Relaxed structures: TaNbAsP

Hydrostatic pressure was applied to TaNbAsP. The atoms and the lattice relaxed at each pressure.

TaNbAsP (Imm2), at 2.5 GPa, relaxed in PBE (Quantum ESPRESSO):
{"group": "Imm2", "cell": {"a": 3.376, "b": 3.407, "c": 11.541}, "sites": [["As", "2a", 0, 0, 0.083], ["Nb", "2b", 0, 0.5, 0.2549], ["P", "2b", 0, 0.5, 0.8325], ["Ta", "2a", 0, 0, 0.4949]]}

TaNbAsP (Imm2), at 5 GPa, relaxed in PBE (Quantum ESPRESSO):
{"group": "Imm2", "cell": {"a": 3.363, "b": 3.396, "c": 11.473}, "sites": [["As", "2b", 0, 0.5, 0.083], ["Nb", "2a", 0, 0, 0.2549], ["P", "2a", 0, 0, 0.8323], ["Ta", "2b", 0, 0.5, 0.4951]]}

TaNbAsP (Imm2), at 7.5 GPa, relaxed in PBE (Quantum ESPRESSO):
{"group": "Imm2", "cell": {"a": 3.352, "b": 3.386, "c": 11.408}, "sites": [["As", "2a", 0, 0, 0.0829], ["Nb", "2b", 0, 0.5, 0.2549], ["P", "2b", 0, 0.5, 0.8322], ["Ta", "2a", 0, 0, 0.4952]]}

TaNbAsP (Imm2), at 10 GPa, relaxed in PBE (Quantum ESPRESSO):
{"group": "Imm2", "cell": {"a": 3.34, "b": 3.377, "c": 11.346}, "sites": [["As", "2a", 0, 0, 0.0829], ["Nb", "2b", 0, 0.5, 0.255], ["P", "2b", 0, 0.5, 0.832], ["Ta", "2a", 0, 0, 0.4954]]}
